Relaxed structures: CsMg4SbAs2

Biaxial strain was applied to CsMg4SbAs2 in the (100) plane. Positive strain is tensile. Indices refer to the conventional cell of the ordered crystal (P4/mmm). The atoms and the rest of the lattice relaxed, so that the only stress is the imposed one.

CsMg4SbAs2 (P4/mmm), -1% biaxial strain in the (100) plane, relaxed in HSE06 (VASP):
{"group": "Pmmm", "cell": {"a": 4.512, "b": 4.571, "c": 11.046}, "sites": [["As", "2t", 0.5, 0.5, 0.2131], ["Cs", "1a", 0, 0, 0], ["Mg", "2r", 0, 0.5, 0.3338], ["Mg", "2s", 0.5, 0, 0.3318], ["Sb", "1c", 0, 0, 0.5]]}

CsMg4SbAs2 (P4/mmm), -1% biaxial strain in the (100) plane, relaxed in PBEsol (GPAW):
{"group": "Pmmm", "cell": {"a": 4.489, "b": 4.55, "c": 10.826}, "sites": [["As", "2t", 0.5, 0.5, 0.2048], ["Cs", "1a", 0, 0, 0], ["Mg", "2r", 0, 0.5, 0.3309], ["Mg", "2s", 0.5, 0, 0.3286], ["Sb", "1c", 0, 0, 0.5]]}

CsMg4SbAs2 (P4/mmm), -1% biaxial strain in the (100) plane, relaxed in r2SCAN (VASP):
{"group": "Pmmm", "cell": {"a": 4.513, "b": 4.572, "c": 11.017}, "sites": [["As", "2t", 0.5, 0.5, 0.2131], ["Cs", "1a", 0, 0, 0], ["Mg", "2r", 0, 0.5, 0.3335], ["Mg", "2s", 0.5, 0, 0.3314], ["Sb", "1c", 0, 0, 0.5]]}

CsMg4SbAs2 (P4/mmm), +1% biaxial strain in the (100) plane, relaxed in HSE06 (VASP):
{"group": "Pmmm", "cell": {"a": 4.545, "b": 4.603, "c": 11.269}, "sites": [["As", "2t", 0.5, 0.5, 0.2185], ["Cs", "1a", 0, 0, 0], ["Mg", "2r", 0, 0.5, 0.3362], ["Mg", "2s", 0.5, 0, 0.3344], ["Sb", "1c", 0, 0, 0.5]]}

CsMg4SbAs2 (P4/mmm), +1% biaxial strain in the (100) plane, relaxed in PBEsol (GPAW):
{"group": "Pmmm", "cell": {"a": 4.52, "b": 4.579, "c": 11.044}, "sites": [["As", "2t", 0.5, 0.5, 0.2102], ["Cs", "1a", 0, 0, 0], ["Mg", "2r", 0, 0.5, 0.3333], ["Mg", "2s", 0.5, 0, 0.3312], ["Sb", "1c", 0, 0, 0.5]]}

CsMg4SbAs2 (P4/mmm), +1% biaxial strain in the (100) plane, relaxed in r2SCAN (VASP):
{"group": "Pmmm", "cell": {"a": 4.546, "b": 4.604, "c": 11.24}, "sites": [["As", "2t", 0.5, 0.5, 0.2183], ["Cs", "1a", 0, 0, 0], ["Mg", "2r", 0, 0.5, 0.3358], ["Mg", "2s", 0.5, 0, 0.3339], ["Sb", "1c", 0, 0, 0.5]]}

CsMg4SbAs2 (P4/mmm), +2% biaxial strain in the (100) plane, relaxed in HSE06 (VASP):
{"group": "Pmmm", "cell": {"a": 4.534, "b": 4.649, "c": 11.38}, "sites": [["As", "2t", 0.5, 0.5, 0.2212], ["Cs", "1a", 0, 0, 0], ["Mg", "2r", 0, 0.5, 0.3384], ["Mg", "2s", 0.5, 0, 0.3348], ["Sb", "1c", 0, 0, 0.5]]}

CsMg4SbAs2 (P4/mmm), +2% biaxial strain in the (100) plane, relaxed in PBEsol (GPAW):
{"group": "Pmmm", "cell": {"a": 4.507, "b": 4.625, "c": 11.154}, "sites": [["As", "2t", 0.5, 0.5, 0.2129], ["Cs", "1a", 0, 0, 0], ["Mg", "2r", 0, 0.5, 0.3355], ["Mg", "2s", 0.5, 0, 0.3315], ["Sb", "1c", 0, 0, 0.5]]}

CsMg4SbAs2 (P4/mmm), +2% biaxial strain in the (100) plane, relaxed in r2SCAN (VASP):
{"group": "Pmmm", "cell": {"a": 4.534, "b": 4.649, "c": 11.351}, "sites": [["As", "2t", 0.5, 0.5, 0.221], ["Cs", "1a", 0, 0, 0], ["Mg", "2r", 0, 0.5, 0.3379], ["Mg", "2s", 0.5, 0, 0.3343], ["Sb", "1c", 0, 0, 0.5]]}

CsMg4SbAs2 (P4/mmm), +2% biaxial strain in the (100) plane, relaxed in LDA (VASP):
{"group": "Pmmm", "cell": {"a": 4.46, "b": 4.579, "c": 10.978}, "sites": [["As", "2t", 0.5, 0.5, 0.21], ["Cs", "1a", 0, 0, 0], ["Mg", "2r", 0, 0.5, 0.3337], ["Mg", "2s", 0.5, 0, 0.3294], ["Sb", "1c", 0, 0, 0.5]]}

CsMg4SbAs2 (P4/mmm), +2% biaxial strain in the (100) plane, other dimensions held, relaxed in HSE06 (VASP):
{"group": "Pmmm", "cell": {"a": 4.558, "b": 4.649, "c": 11.38}, "sites": [["As", "2t", 0.5, 0.5, 0.2218], ["Cs", "1a", 0, 0, 0], ["Mg", "2r", 0, 0.5, 0.3382], ["Mg", "2s", 0.5, 0, 0.3355], ["Sb", "1c", 0, 0, 0.5]]}

CsMg4SbAs2 (P4/mmm), +2% biaxial strain in the (100) plane, other dimensions held, relaxed in PBEsol (GPAW):
{"group": "Pmmm", "cell": {"a": 4.534, "b": 4.625, "c": 11.154}, "sites": [["As", "2t", 0.5, 0.5, 0.2137], ["Cs", "1a", 0, 0, 0], ["Mg", "2r", 0, 0.5, 0.3353], ["Mg", "2s", 0.5, 0, 0.3323], ["Sb", "1c", 0, 0, 0.5]]}

CsMg4SbAs2 (P4/mmm), +2% biaxial strain in the (100) plane, other dimensions held, relaxed in r2SCAN (VASP):
{"group": "Pmmm", "cell": {"a": 4.558, "b": 4.649, "c": 11.351}, "sites": [["As", "2t", 0.5, 0.5, 0.2217], ["Cs", "1a", 0, 0, 0], ["Mg", "2r", 0, 0.5, 0.3377], ["Mg", "2s", 0.5, 0, 0.335], ["Sb", "1c", 0, 0, 0.5]]}
